Relaxed structures: CuAlCr4S8

One point defect at a time was put into CuAlCr4S8: S vacancy (next to 3 Cr and 1 Cu); S vacancy (next to 1 Al and 3 Cr). The perfect cell has 28 atoms. Its lattice was held, and the atoms relaxed.

CuAlCr4S8 (F-43m), spin-polarized, relaxed in PBE (GPAW):
{"group": "F-43m", "cell": {"a": 9.969}, "sites": [["Al", "4b", 0, 0, 0.5], ["Cr", "16e", 0.1214, 0.1214, 0.8786], ["Cu", "4c", 0.25, 0.25, 0.25], ["S", "16e", 0.116, 0.116, 0.116], ["S", "16e", 0.1331, 0.1331, 0.6331]]}

A neutral S vacancy (next to 3 Cr and 1 Cu) in CuAlCr4S8 (F-43m), 28-atom cell, spin-polarized, relaxed in PBE (GPAW):
27
Lattice="4.9846 0 4.9846 4.9846 0 -4.9846 0 9.9692 0" pbc="T T T"
S 3.832 1.167 -3.827
Cr 3.771 8.797 -3.679
S 6.352 1.309 -1.317
S 3.72 8.631 -1.265
S 1.158 1.167 -1.152
S 3.828 3.814 -1.156
Cr 6.198 3.761 -1.2
Cr 3.767 6.183 -1.217
Cr 1.306 8.797 -1.213
S 6.129 6.124 -1.147
Al 5.017 0.028 0.032
Al 0.018 5.005 0.018
S 3.838 6.124 1.145
S 1.124 8.826 1.124
Cr 1.221 1.227 1.221
Cr 3.784 3.761 1.213
S 6.148 3.829 1.163
Cr 6.207 6.199 1.223
S 1.336 3.658 1.336
S 8.642 6.345 1.313
S 6.323 8.651 1.338
S 3.668 1.309 1.367
Cu 2.188 7.186 2.188
Cu 7.475 2.499 2.491
S 3.659 3.707 3.659
S 6.297 6.345 3.658
Cr 3.811 1.325 3.811

A neutral S vacancy (next to 1 Al and 3 Cr) in CuAlCr4S8 (F-43m), 28-atom cell, spin-polarized, relaxed in PBE (GPAW):
27
Lattice="4.9846 0 4.9846 4.9846 0 -4.9846 0 9.9692 0" pbc="T T T"
S 3.847 1.182 -3.823
Cr 3.786 8.754 -3.77
Cu 2.496 2.496 -2.489
S 6.351 1.367 -1.304
S 3.671 8.651 -1.314
S 3.827 3.831 -1.158
Cr 6.172 3.78 -1.225
S 6.161 6.137 -1.151
Cr 3.766 6.191 -1.219
Cr 1.215 8.754 -1.199
S 1.161 1.182 -1.137
Al 5.003 0.019 0.018
Cr 1.234 1.238 1.234
Cr 3.759 3.78 1.188
S 6.148 3.837 1.164
S 3.834 6.137 1.176
Cr 6.216 6.208 1.232
S 1.167 8.826 1.167
S 1.343 3.666 1.343
S 8.647 6.293 1.309
S 6.322 8.655 1.337
S 3.681 1.367 1.367
Cu 2.495 7.484 2.495
S 6.293 6.293 3.662
Cr 3.785 1.202 3.785
S 3.834 8.819 3.834
Al 4.774 4.775 4.774
